Relaxed structures: In3Ga3Sb2P4

In In3Ga3Sb2P4, a fraction x of the P atoms was replaced by As. Every composition used one cell of 12 atoms with 4 of these sites, and the atoms and the lattice relaxed.

In3Ga3Sb2P4 (Cm), relaxed in r2SCAN+D3(BJ)-ATM (our DFT code):
{"group": "Cm", "cell": {"a": 15.535, "b": 4.134, "c": 9.794, "beta": 105.64}, "sites": [["Ga", "2a", 0.0357, 0.5, 0.1086], ["Ga", "2a", 0.3918, 0.5, 0.7744], ["Ga", "2a", 0.4401, 0.5, 0.3795], ["In", "2a", 0.1078, 0.5, 0.7522], ["In", "2a", 0.2388, 0, 0.4518], ["In", "2a", 0.2858, 0, 0.0418], ["P", "2a", 0.2735, 0.5, 0.8887], ["P", "2a", 0.3369, 0.5, 0.5211], ["P", "2a", 0.4289, 0, 0.2435], ["P", "2a", 0.4737, 0, 0.8576], ["Sb", "2a", 0.0945, 0, 0.5658], ["Sb", "2a", 0.1424, 0, 0.1649]]}

In3Ga3Sb2P4 (Cm), relaxed in HSE06 (our DFT code):
{"group": "Cm", "cell": {"a": 15.581, "b": 4.152, "c": 9.843, "beta": 105.54}, "sites": [["Ga", "2a", 0.0363, 0.5, 0.1083], ["Ga", "2a", 0.3917, 0.5, 0.7745], ["Ga", "2a", 0.44, 0.5, 0.3795], ["In", "2a", 0.1081, 0.5, 0.7514], ["In", "2a", 0.2384, 0, 0.4518], ["In", "2a", 0.2859, 0, 0.0419], ["P", "2a", 0.2732, 0.5, 0.8896], ["P", "2a", 0.3361, 0.5, 0.5209], ["P", "2a", 0.4287, 0, 0.2429], ["P", "2a", 0.4743, 0, 0.8572], ["Sb", "2a", 0.0944, 0, 0.5662], ["Sb", "2a", 0.1429, 0, 0.1657]]}

In3Ga3Sb2P4 (Cm), relaxed in HSE12 (our DFT code):
{"group": "Cm", "cell": {"a": 15.548, "b": 4.142, "c": 9.824, "beta": 105.54}, "sites": [["Ga", "2a", 0.0364, 0.5, 0.1083], ["Ga", "2a", 0.3917, 0.5, 0.7745], ["Ga", "2a", 0.44, 0.5, 0.3794], ["In", "2a", 0.1082, 0.5, 0.7514], ["In", "2a", 0.2384, 0, 0.4519], ["In", "2a", 0.2858, 0, 0.042], ["P", "2a", 0.2732, 0.5, 0.8897], ["P", "2a", 0.336, 0.5, 0.5209], ["P", "2a", 0.4287, 0, 0.2428], ["P", "2a", 0.4743, 0, 0.8571], ["Sb", "2a", 0.0943, 0, 0.5662], ["Sb", "2a", 0.143, 0, 0.1659]]}

In3Ga3Sb2P4 (Cm), relaxed in LDA (SIESTA):
{"group": "Cm", "cell": {"a": 15.45, "b": 4.123, "c": 9.759, "beta": 105.67}, "sites": [["Ga", "2a", 0.0361, 0.5, 0.1088], ["Ga", "2a", 0.392, 0.5, 0.7737], ["Ga", "2a", 0.44, 0.5, 0.3792], ["In", "2a", 0.1081, 0.5, 0.7522], ["In", "2a", 0.2381, 0, 0.4516], ["In", "2a", 0.286, 0, 0.0422], ["P", "2a", 0.2735, 0.5, 0.8894], ["P", "2a", 0.336, 0.5, 0.5203], ["P", "2a", 0.4289, 0, 0.2438], ["P", "2a", 0.474, 0, 0.8573], ["Sb", "2a", 0.0945, 0, 0.5666], ["Sb", "2a", 0.1428, 0, 0.165]]}

In3Ga3Sb2AsP3 (Cm), relaxed in r2SCAN (our DFT code):
{"group": "Cm", "cell": {"a": 15.656, "b": 4.182, "c": 9.914, "beta": 105.68}, "sites": [["As", "2a", 0.4292, 0, 0.2441], ["Ga", "2a", 0.0386, 0.5, 0.1044], ["Ga", "2a", 0.3913, 0.5, 0.7754], ["Ga", "2a", 0.4399, 0.5, 0.3867], ["In", "2a", 0.108, 0.5, 0.7504], ["In", "2a", 0.2382, 0, 0.4516], ["In", "2a", 0.2836, 0, 0.0377], ["P", "2a", 0.273, 0.5, 0.888], ["P", "2a", 0.3354, 0.5, 0.5237], ["P", "2a", 0.4742, 0, 0.8558], ["Sb", "2a", 0.095, 0, 0.5676], ["Sb", "2a", 0.1435, 0, 0.1647]]}

In3Ga3Sb2AsP3 (Cm), relaxed in PBEsol (our DFT code):
{"group": "Cm", "cell": {"a": 15.584, "b": 4.165, "c": 9.879, "beta": 105.71}, "sites": [["As", "2a", 0.429, 0, 0.2444], ["Ga", "2a", 0.0386, 0.5, 0.1047], ["Ga", "2a", 0.3916, 0.5, 0.7751], ["Ga", "2a", 0.4398, 0.5, 0.3865], ["In", "2a", 0.1078, 0.5, 0.7514], ["In", "2a", 0.2384, 0, 0.4514], ["In", "2a", 0.2837, 0, 0.0371], ["P", "2a", 0.2729, 0.5, 0.8875], ["P", "2a", 0.3353, 0.5, 0.5236], ["P", "2a", 0.474, 0, 0.8561], ["Sb", "2a", 0.0952, 0, 0.5677], ["Sb", "2a", 0.1438, 0, 0.1646]]}

In3Ga3Sb2AsP3 (Cm), relaxed in r2SCAN+D3(BJ)-ATM (our DFT code):
{"group": "Cm", "cell": {"a": 15.598, "b": 4.164, "c": 9.874, "beta": 105.7}, "sites": [["As", "2a", 0.4292, 0, 0.2442], ["Ga", "2a", 0.0385, 0.5, 0.1045], ["Ga", "2a", 0.3914, 0.5, 0.7753], ["Ga", "2a", 0.4399, 0.5, 0.3866], ["In", "2a", 0.1079, 0.5, 0.7508], ["In", "2a", 0.2383, 0, 0.4516], ["In", "2a", 0.2836, 0, 0.0376], ["P", "2a", 0.2731, 0.5, 0.8877], ["P", "2a", 0.3355, 0.5, 0.5237], ["P", "2a", 0.474, 0, 0.8559], ["Sb", "2a", 0.0951, 0, 0.5675], ["Sb", "2a", 0.1435, 0, 0.1646]]}

In3Ga3Sb2AsP3 (Cm), relaxed in HSE06 (our DFT code):
{"group": "Cm", "cell": {"a": 15.648, "b": 4.183, "c": 9.924, "beta": 105.6}, "sites": [["As", "2a", 0.4291, 0, 0.2437], ["Ga", "2a", 0.0392, 0.5, 0.1042], ["Ga", "2a", 0.3913, 0.5, 0.7753], ["Ga", "2a", 0.4398, 0.5, 0.3866], ["In", "2a", 0.1083, 0.5, 0.75], ["In", "2a", 0.2379, 0, 0.4516], ["In", "2a", 0.2837, 0, 0.0378], ["P", "2a", 0.2727, 0.5, 0.8886], ["P", "2a", 0.3347, 0.5, 0.5234], ["P", "2a", 0.4745, 0, 0.8555], ["Sb", "2a", 0.0949, 0, 0.5679], ["Sb", "2a", 0.144, 0, 0.1654]]}

In3Ga3Sb2As2P2 (Cm), relaxed in PBEsol (our DFT code):
{"group": "Cm", "cell": {"a": 15.668, "b": 4.195, "c": 9.94, "beta": 105.64}, "sites": [["As", "2a", 0.4282, 0, 0.2466], ["As", "2a", 0.4745, 0, 0.8562], ["Ga", "2a", 0.0402, 0.5, 0.1127], ["Ga", "2a", 0.3881, 0.5, 0.7711], ["Ga", "2a", 0.4394, 0.5, 0.3883], ["In", "2a", 0.1108, 0.5, 0.7478], ["In", "2a", 0.2381, 0, 0.4491], ["In", "2a", 0.2841, 0, 0.0372], ["P", "2a", 0.273, 0.5, 0.8887], ["P", "2a", 0.3335, 0.5, 0.5216], ["Sb", "2a", 0.0957, 0, 0.5657], ["Sb", "2a", 0.1445, 0, 0.165]]}

In3Ga3Sb2As2P2 (Cm), relaxed in r2SCAN+D3(BJ)-ATM (our DFT code):
{"group": "Cm", "cell": {"a": 15.677, "b": 4.193, "c": 9.933, "beta": 105.63}, "sites": [["As", "2a", 0.4284, 0, 0.2461], ["As", "2a", 0.4745, 0, 0.8559], ["Ga", "2a", 0.0401, 0.5, 0.1122], ["Ga", "2a", 0.388, 0.5, 0.7715], ["Ga", "2a", 0.4396, 0.5, 0.3881], ["In", "2a", 0.1107, 0.5, 0.7473], ["In", "2a", 0.2381, 0, 0.4496], ["In", "2a", 0.2839, 0, 0.0377], ["P", "2a", 0.2731, 0.5, 0.8889], ["P", "2a", 0.3339, 0.5, 0.5219], ["Sb", "2a", 0.0955, 0, 0.5655], ["Sb", "2a", 0.1442, 0, 0.1653]]}

In3Ga3Sb2As2P2 (Cm), relaxed in HSE06 (our DFT code):
{"group": "Cm", "cell": {"a": 15.732, "b": 4.211, "c": 9.985, "beta": 105.54}, "sites": [["As", "2a", 0.4284, 0, 0.2456], ["As", "2a", 0.475, 0, 0.8555], ["Ga", "2a", 0.0407, 0.5, 0.1119], ["Ga", "2a", 0.3879, 0.5, 0.7717], ["Ga", "2a", 0.4394, 0.5, 0.3881], ["In", "2a", 0.1111, 0.5, 0.7465], ["In", "2a", 0.2377, 0, 0.4497], ["In", "2a", 0.2839, 0, 0.0378], ["P", "2a", 0.2727, 0.5, 0.8896], ["P", "2a", 0.3331, 0.5, 0.5217], ["Sb", "2a", 0.0954, 0, 0.5658], ["Sb", "2a", 0.1448, 0, 0.1662]]}

In3Ga3Sb2As2P2 (Cm), relaxed in HSE12 (our DFT code):
{"group": "Cm", "cell": {"a": 15.698, "b": 4.2, "c": 9.964, "beta": 105.54}, "sites": [["As", "2a", 0.4284, 0, 0.2454], ["As", "2a", 0.475, 0, 0.8555], ["Ga", "2a", 0.0408, 0.5, 0.1118], ["Ga", "2a", 0.3879, 0.5, 0.7717], ["Ga", "2a", 0.4394, 0.5, 0.388], ["In", "2a", 0.1111, 0.5, 0.7465], ["In", "2a", 0.2377, 0, 0.4498], ["In", "2a", 0.2838, 0, 0.0379], ["P", "2a", 0.2727, 0.5, 0.8897], ["P", "2a", 0.3331, 0.5, 0.5217], ["Sb", "2a", 0.0953, 0, 0.5658], ["Sb", "2a", 0.1448, 0, 0.1663]]}

In3Ga3Sb2As2P2 (Cm), relaxed in LDA (SIESTA):
{"group": "Cm", "cell": {"a": 15.611, "b": 4.181, "c": 9.909, "beta": 105.65}, "sites": [["As", "2a", 0.4284, 0, 0.2462], ["As", "2a", 0.4748, 0, 0.8556], ["Ga", "2a", 0.0407, 0.5, 0.1125], ["Ga", "2a", 0.388, 0.5, 0.7707], ["Ga", "2a", 0.4393, 0.5, 0.3881], ["In", "2a", 0.1112, 0.5, 0.7474], ["In", "2a", 0.2374, 0, 0.4492], ["In", "2a", 0.2838, 0, 0.0379], ["P", "2a", 0.2731, 0.5, 0.8894], ["P", "2a", 0.3329, 0.5, 0.5211], ["Sb", "2a", 0.0955, 0, 0.566], ["Sb", "2a", 0.1448, 0, 0.1656]]}

In3Ga3Sb2As3P (Cm), relaxed in PBEsol (our DFT code):
{"group": "Cm", "cell": {"a": 15.787, "b": 4.213, "c": 10.013, "beta": 105.82}, "sites": [["As", "2a", 0.2719, 0.5, 0.8891], ["As", "2a", 0.3358, 0.5, 0.5211], ["As", "2a", 0.4317, 0, 0.2424], ["Ga", "2a", 0.0395, 0.5, 0.1029], ["Ga", "2a", 0.3951, 0.5, 0.7783], ["Ga", "2a", 0.4431, 0.5, 0.381], ["In", "2a", 0.1043, 0.5, 0.7476], ["In", "2a", 0.2339, 0, 0.4503], ["In", "2a", 0.2835, 0, 0.0459], ["P", "2a", 0.4751, 0, 0.8574], ["Sb", "2a", 0.0937, 0, 0.5682], ["Sb", "2a", 0.1424, 0, 0.1658]]}

In3Ga3Sb2As3P (Cm), relaxed in r2SCAN+D3(BJ)-ATM (our DFT code):
{"group": "Cm", "cell": {"a": 15.796, "b": 4.209, "c": 10.004, "beta": 105.81}, "sites": [["As", "2a", 0.2722, 0.5, 0.8892], ["As", "2a", 0.3359, 0.5, 0.5214], ["As", "2a", 0.4317, 0, 0.2424], ["Ga", "2a", 0.0394, 0.5, 0.1029], ["Ga", "2a", 0.3948, 0.5, 0.7785], ["Ga", "2a", 0.4429, 0.5, 0.3813], ["In", "2a", 0.1046, 0.5, 0.7472], ["In", "2a", 0.2339, 0, 0.4504], ["In", "2a", 0.2834, 0, 0.0461], ["P", "2a", 0.4753, 0, 0.8572], ["Sb", "2a", 0.0936, 0, 0.5677], ["Sb", "2a", 0.1422, 0, 0.1657]]}

In3Ga3Sb2As3P (Cm), relaxed in HSE06 (our DFT code):
{"group": "Cm", "cell": {"a": 15.851, "b": 4.229, "c": 10.058, "beta": 105.7}, "sites": [["As", "2a", 0.2718, 0.5, 0.8902], ["As", "2a", 0.3351, 0.5, 0.5212], ["As", "2a", 0.4316, 0, 0.2418], ["Ga", "2a", 0.04, 0.5, 0.1026], ["Ga", "2a", 0.3947, 0.5, 0.7786], ["Ga", "2a", 0.4428, 0.5, 0.3813], ["In", "2a", 0.1049, 0.5, 0.7462], ["In", "2a", 0.2335, 0, 0.4505], ["In", "2a", 0.2835, 0, 0.0463], ["P", "2a", 0.4759, 0, 0.8568], ["Sb", "2a", 0.0934, 0, 0.568], ["Sb", "2a", 0.1427, 0, 0.1666]]}

In3Ga3Sb2As4 (Cm), relaxed in r2SCAN (our DFT code):
{"group": "Cm", "cell": {"a": 15.937, "b": 4.256, "c": 10.115, "beta": 105.74}, "sites": [["As", "2a", 0.2721, 0.5, 0.8908], ["As", "2a", 0.3342, 0.5, 0.5196], ["As", "2a", 0.431, 0, 0.2442], ["As", "2a", 0.4758, 0, 0.857], ["Ga", "2a", 0.0409, 0.5, 0.1102], ["Ga", "2a", 0.3913, 0.5, 0.7749], ["Ga", "2a", 0.4426, 0.5, 0.383], ["In", "2a", 0.1075, 0.5, 0.7435], ["In", "2a", 0.2338, 0, 0.4483], ["In", "2a", 0.2837, 0, 0.0462], ["Sb", "2a", 0.0942, 0, 0.5657], ["Sb", "2a", 0.1429, 0, 0.1666]]}

In3Ga3Sb2As4 (Cm), relaxed in PBEsol (our DFT code):
{"group": "Cm", "cell": {"a": 15.867, "b": 4.244, "c": 10.079, "beta": 105.76}, "sites": [["As", "2a", 0.272, 0.5, 0.8905], ["As", "2a", 0.3342, 0.5, 0.5192], ["As", "2a", 0.4308, 0, 0.2445], ["As", "2a", 0.4755, 0, 0.8575], ["Ga", "2a", 0.041, 0.5, 0.1108], ["Ga", "2a", 0.3916, 0.5, 0.7744], ["Ga", "2a", 0.4427, 0.5, 0.3826], ["In", "2a", 0.1072, 0.5, 0.7439], ["In", "2a", 0.2338, 0, 0.4481], ["In", "2a", 0.2837, 0, 0.0459], ["Sb", "2a", 0.0944, 0, 0.5661], ["Sb", "2a", 0.1431, 0, 0.1665]]}

In3Ga3Sb2As4 (Cm), relaxed in r2SCAN+D3(BJ)-ATM (our DFT code):
{"group": "Cm", "cell": {"a": 15.871, "b": 4.238, "c": 10.069, "beta": 105.76}, "sites": [["As", "2a", 0.2721, 0.5, 0.8906], ["As", "2a", 0.3344, 0.5, 0.5195], ["As", "2a", 0.4309, 0, 0.2444], ["As", "2a", 0.4756, 0, 0.8571], ["Ga", "2a", 0.0409, 0.5, 0.1104], ["Ga", "2a", 0.3914, 0.5, 0.7747], ["Ga", "2a", 0.4427, 0.5, 0.3829], ["In", "2a", 0.1073, 0.5, 0.7436], ["In", "2a", 0.2339, 0, 0.4484], ["In", "2a", 0.2837, 0, 0.0461], ["Sb", "2a", 0.0942, 0, 0.5658], ["Sb", "2a", 0.1429, 0, 0.1664]]}

In3Ga3Sb2As4 (Cm), relaxed in HSE06 (our DFT code):
{"group": "Cm", "cell": {"a": 15.926, "b": 4.259, "c": 10.12, "beta": 105.63}, "sites": [["As", "2a", 0.2717, 0.5, 0.8914], ["As", "2a", 0.3335, 0.5, 0.5195], ["As", "2a", 0.4308, 0, 0.2437], ["As", "2a", 0.4762, 0, 0.8568], ["Ga", "2a", 0.0416, 0.5, 0.1102], ["Ga", "2a", 0.3913, 0.5, 0.775], ["Ga", "2a", 0.4425, 0.5, 0.3829], ["In", "2a", 0.1076, 0.5, 0.7424], ["In", "2a", 0.2335, 0, 0.4486], ["In", "2a", 0.2837, 0, 0.0462], ["Sb", "2a", 0.094, 0, 0.566], ["Sb", "2a", 0.1435, 0, 0.1675]]}

In3Ga3Sb2As4 (Cm), relaxed in HSE12 (our DFT code):
{"group": "Cm", "cell": {"a": 15.893, "b": 4.247, "c": 10.098, "beta": 105.64}, "sites": [["As", "2a", 0.2717, 0.5, 0.8913], ["As", "2a", 0.3336, 0.5, 0.5196], ["As", "2a", 0.4308, 0, 0.2436], ["As", "2a", 0.4762, 0, 0.8567], ["Ga", "2a", 0.0415, 0.5, 0.1101], ["Ga", "2a", 0.3914, 0.5, 0.775], ["Ga", "2a", 0.4425, 0.5, 0.3828], ["In", "2a", 0.1077, 0.5, 0.7425], ["In", "2a", 0.2335, 0, 0.4487], ["In", "2a", 0.2836, 0, 0.0463], ["Sb", "2a", 0.094, 0, 0.5659], ["Sb", "2a", 0.1435, 0, 0.1676]]}
